Relaxed structures: V6MoMn

In V6MoMn, every Mo atom was replaced by Cr, Ta, W or Re. Each began in the structure of V6MoMn, and the atoms and the lattice relaxed within its symmetry.

V6CrMn (Cmmm), relaxed in PBEsol (VASP):
{"group": "Cmmm", "cell": {"a": 5.784, "b": 11.738, "c": 2.892}, "sites": [["Cr", "2a", 0, 0, 0], ["Mn", "2b", 0, 0.5, 0], ["V", "4i", 0, 0.2501, 0], ["V", "8q", 0.249, 0.3797, 0.5]]}

V6TaMn (Cmmm), relaxed in PBEsol (VASP):
{"group": "Cmmm", "cell": {"a": 6.023, "b": 11.849, "c": 2.953}, "sites": [["Mn", "2b", 0, 0.5, 0], ["Ta", "2a", 0, 0, 0], ["V", "4i", 0, 0.2497, 0], ["V", "8q", 0.234, 0.3741, 0.5]]}

V6WMn (Cmmm), relaxed in PBEsol (VASP):
{"group": "Cmmm", "cell": {"a": 5.908, "b": 11.842, "c": 2.95}, "sites": [["Mn", "2b", 0, 0.5, 0], ["V", "4i", 0, 0.2504, 0], ["V", "8q", 0.241, 0.376, 0.5], ["W", "2a", 0, 0, 0]]}

V6ReMn (Cmmm), relaxed in PBEsol (VASP):
{"group": "Cmmm", "cell": {"a": 5.853, "b": 11.836, "c": 2.936}, "sites": [["Mn", "2b", 0, 0.5, 0], ["Re", "2a", 0, 0, 0], ["V", "4i", 0, 0.2502, 0], ["V", "8q", 0.2436, 0.3765, 0.5]]}
